Relaxed structures: PtIn2

In PtIn2, one In atom in 16 was replaced by Sc or Re. All runs used one cell of 24 atoms, in which the atoms and the lattice relaxed.

Sc substituting for In in PtIn2 (Fm-3m), 1 in 16, relaxed in r2SCAN (our DFT code):
{"group": "F-43m", "cell": {"a": 12.811}, "sites": [["In", "4b", 0, 0, 0.5], ["In", "4c", 0.25, 0.25, 0.25], ["In", "4d", 0.25, 0.25, 0.75], ["In", "24f", 0, 0, 0.2512], ["In", "24g", 0.0008, 0.25, 0.75], ["Pt", "16e", 0.1236, 0.1236, 0.1236], ["Pt", "16e", 0.125, 0.125, 0.625], ["Sc", "4a", 0, 0, 0]]}

Sc substituting for In in PtIn2 (Fm-3m), 1 in 16, relaxed in PBEsol (our DFT code):
{"group": "F-43m", "cell": {"a": 12.744}, "sites": [["In", "4b", 0, 0, 0.5], ["In", "4c", 0.25, 0.25, 0.25], ["In", "4d", 0.25, 0.25, 0.75], ["In", "24f", 0, 0, 0.251], ["In", "24g", 0.0008, 0.25, 0.75], ["Pt", "16e", 0.1236, 0.1236, 0.1236], ["Pt", "16e", 0.125, 0.125, 0.625], ["Sc", "4a", 0, 0, 0]]}

Sc substituting for In in PtIn2 (Fm-3m), 1 in 16, relaxed in N12 (VASP):
{"group": "F-43m", "cell": {"a": 12.772}, "sites": [["In", "4b", 0, 0, 0.5], ["In", "4c", 0.25, 0.25, 0.25], ["In", "4d", 0.25, 0.25, 0.75], ["In", "24f", 0, 0, 0.2509], ["In", "24g", 0.0008, 0.25, 0.75], ["Pt", "16e", 0.1236, 0.1236, 0.1236], ["Pt", "16e", 0.125, 0.125, 0.625], ["Sc", "4a", 0, 0, 0]]}

Sc substituting for In in PtIn2 (Fm-3m), 1 in 16, relaxed in r2SCAN+SOC (our DFT code):
{"group": "F-43m", "cell": {"a": 12.797}, "sites": [["In", "4b", 0, 0, 0.5], ["In", "4c", 0.25, 0.25, 0.25], ["In", "4d", 0.25, 0.25, 0.75], ["In", "24f", 0, 0, 0.2509], ["In", "24g", 0.0008, 0.25, 0.75], ["Pt", "16e", 0.1238, 0.1238, 0.1238], ["Pt", "16e", 0.1249, 0.1249, 0.6249], ["Sc", "4a", 0, 0, 0]]}

Sc substituting for In in PtIn2 (Fm-3m), 1 in 16, relaxed in HSE06 (our DFT code):
{"group": "F-43m", "cell": {"a": 12.814}, "sites": [["In", "4b", 0, 0, 0.5], ["In", "4c", 0.25, 0.25, 0.25], ["In", "4d", 0.25, 0.25, 0.75], ["In", "24f", 0, 0, 0.2516], ["In", "24g", 0.0009, 0.25, 0.75], ["Pt", "16e", 0.1235, 0.1235, 0.1235], ["Pt", "16e", 0.125, 0.125, 0.625], ["Sc", "4a", 0, 0, 0]]}

Sc substituting for In in PtIn2 (Fm-3m), 1 in 16, relaxed in HSEsol (our DFT code):
{"group": "F-43m", "cell": {"a": 12.689}, "sites": [["In", "4b", 0, 0, 0.5], ["In", "4c", 0.25, 0.25, 0.25], ["In", "4d", 0.25, 0.25, 0.75], ["In", "24f", 0, 0, 0.2516], ["In", "24g", 0.0008, 0.25, 0.75], ["Pt", "16e", 0.1237, 0.1237, 0.1237], ["Pt", "16e", 0.125, 0.125, 0.625], ["Sc", "4a", 0, 0, 0]]}

Re substituting for In in PtIn2 (Fm-3m), 1 in 16, relaxed in r2SCAN (our DFT code):
{"group": "F-43m", "cell": {"a": 12.745}, "sites": [["In", "4b", 0, 0, 0.5], ["In", "4c", 0.25, 0.25, 0.25], ["In", "4d", 0.25, 0.25, 0.75], ["In", "24f", 0, 0, 0.2495], ["In", "24g", 0.0044, 0.25, 0.25], ["Pt", "16e", 0.1175, 0.1175, 0.1175], ["Pt", "16e", 0.1249, 0.1249, 0.6249], ["Re", "4a", 0, 0, 0]]}

Re substituting for In in PtIn2 (Fm-3m), 1 in 16, relaxed in PBEsol (our DFT code):
{"group": "F-43m", "cell": {"a": 12.682}, "sites": [["In", "4b", 0, 0, 0.5], ["In", "4c", 0.25, 0.25, 0.25], ["In", "4d", 0.25, 0.25, 0.75], ["In", "24f", 0, 0, 0.2495], ["In", "24g", 0.0043, 0.25, 0.25], ["Pt", "16e", 0.1177, 0.1177, 0.1177], ["Pt", "16e", 0.125, 0.125, 0.625], ["Re", "4a", 0, 0, 0]]}

Re substituting for In in PtIn2 (Fm-3m), 1 in 16, relaxed in N12 (VASP):
{"group": "F-43m", "cell": {"a": 12.702}, "sites": [["In", "4b", 0, 0, 0.5], ["In", "4c", 0.25, 0.25, 0.25], ["In", "4d", 0.25, 0.25, 0.75], ["In", "24f", 0, 0, 0.2489], ["In", "24g", 0.0043, 0.25, 0.25], ["Pt", "16e", 0.1177, 0.1177, 0.1177], ["Pt", "16e", 0.125, 0.125, 0.625], ["Re", "4a", 0, 0, 0]]}

Re substituting for In in PtIn2 (Fm-3m), 1 in 16, relaxed in r2SCAN+SOC (our DFT code):
{"group": "F-43m", "cell": {"a": 12.732}, "sites": [["In", "4b", 0, 0, 0.5], ["In", "4c", 0.25, 0.25, 0.25], ["In", "4d", 0.25, 0.25, 0.75], ["In", "24f", 0, 0, 0.2499], ["In", "24g", 0.0042, 0.25, 0.25], ["Pt", "16e", 0.1175, 0.1175, 0.1175], ["Pt", "16e", 0.1249, 0.1249, 0.6249], ["Re", "4a", 0, 0, 0]]}

Re substituting for In in PtIn2 (Fm-3m), 1 in 16, relaxed in HSE06 (our DFT code):
{"group": "F-43m", "cell": {"a": 12.737}, "sites": [["In", "4b", 0, 0, 0.5], ["In", "4c", 0.25, 0.25, 0.25], ["In", "4d", 0.25, 0.25, 0.75], ["In", "24f", 0, 0, 0.249], ["In", "24g", 0.0049, 0.25, 0.25], ["Pt", "16e", 0.1174, 0.1174, 0.1174], ["Pt", "16e", 0.1249, 0.1249, 0.6249], ["Re", "4a", 0, 0, 0]]}

Re substituting for In in PtIn2 (Fm-3m), 1 in 16, relaxed in HSEsol (our DFT code):
{"group": "F-43m", "cell": {"a": 12.615}, "sites": [["In", "4b", 0, 0, 0.5], ["In", "4c", 0.25, 0.25, 0.25], ["In", "4d", 0.25, 0.25, 0.75], ["In", "24f", 0, 0, 0.2491], ["In", "24g", 0.0048, 0.25, 0.25], ["Pt", "16e", 0.1178, 0.1178, 0.1178], ["Pt", "16e", 0.125, 0.125, 0.625], ["Re", "4a", 0, 0, 0]]}
